Relaxed structures: Ga3Sn

In Ga3Sn, one Ga atom in 24 (site 1 of 3) was replaced by Zn or Cd. All runs used one cell of 32 atoms, in which the atoms and the lattice relaxed.

Zn substituting for Ga (site 1 of 3) in Ga3Sn (Cm), 1 in 24, relaxed in PBEsol:
32
Lattice="7.6174 5.0583 -0.0914 -7.6174 5.0583 0.0914 -0.1088 5.0583 8.9779" pbc="T T T"
Ga -2.733 2.649 0.509
Ga 1.047 5.058 0.464
Ga -2.733 7.468 0.509
Ga -6.53 5.058 0.579
Ga 5.087 5.058 1.636
Ga 1.281 2.511 1.701
Ga 1.281 7.605 1.701
Zn -2.483 5.058 1.763
Sn -1.181 2.565 2.744
Sn 2.629 5.058 2.705
Sn -1.181 7.552 2.744
Sn -4.898 5.058 2.796
Ga 2.494 7.594 4.009
Ga -1.306 10.117 4.032
Ga -1.319 5.058 4.075
Ga -5.124 7.581 4.101
Ga 4.827 7.581 4.915
Ga 1.04 10.117 4.912
Ga 1.016 5.058 4.979
Ga -2.791 7.594 5.007
Ga 1.239 7.581 6.183
Ga -2.551 10.117 6.221
Ga 5.042 10.117 6.154
Ga 1.239 12.652 6.183
Sn -1.212 7.577 7.244
Sn 2.574 10.117 7.185
Sn -1.212 12.657 7.244
Sn -5.009 10.117 7.3
Ga 2.443 7.598 8.509
Ga 6.256 10.117 8.471
Ga 2.443 12.636 8.509
Ga -1.416 10.117 8.566

Cd substituting for Ga (site 1 of 3) in Ga3Sn (Cm), 1 in 24, relaxed in PBEsol:
32
Lattice="7.6515 5.0806 -0.1079 -7.6515 5.0806 0.1079 -0.1283 5.0806 9.0122" pbc="T T T"
Ga -2.692 2.472 0.449
Ga -2.692 7.689 0.449
Ga 1.084 5.081 0.493
Ga -6.568 5.081 0.638
Cd -2.671 5.081 1.635
Ga 5.11 5.081 1.601
Ga 1.292 2.522 1.729
Ga 1.292 7.639 1.729
Sn -1.184 2.589 2.742
Sn 2.659 5.081 2.738
Sn -1.184 7.572 2.742
Sn -5.082 5.081 2.959
Ga -1.346 10.161 4.019
Ga -1.285 5.081 4.096
Ga 2.469 7.591 4.058
Ga -5.183 7.651 4.166
Ga 4.834 7.627 4.877
Ga 1.039 5.081 5.05
Ga -2.818 7.615 4.985
Ga 0.938 10.161 5.055
Ga 5.045 10.161 6.128
Ga -2.611 10.161 6.205
Ga 1.262 7.616 6.255
Ga 1.262 12.706 6.255
Sn -1.232 7.622 7.212
Sn 2.597 10.161 7.241
Sn -1.232 12.701 7.212
Sn -5.024 10.161 7.403
Ga 6.3 10.161 8.435
Ga -1.333 10.161 8.481
Ga 2.452 7.63 8.58
Ga 2.452 12.692 8.58
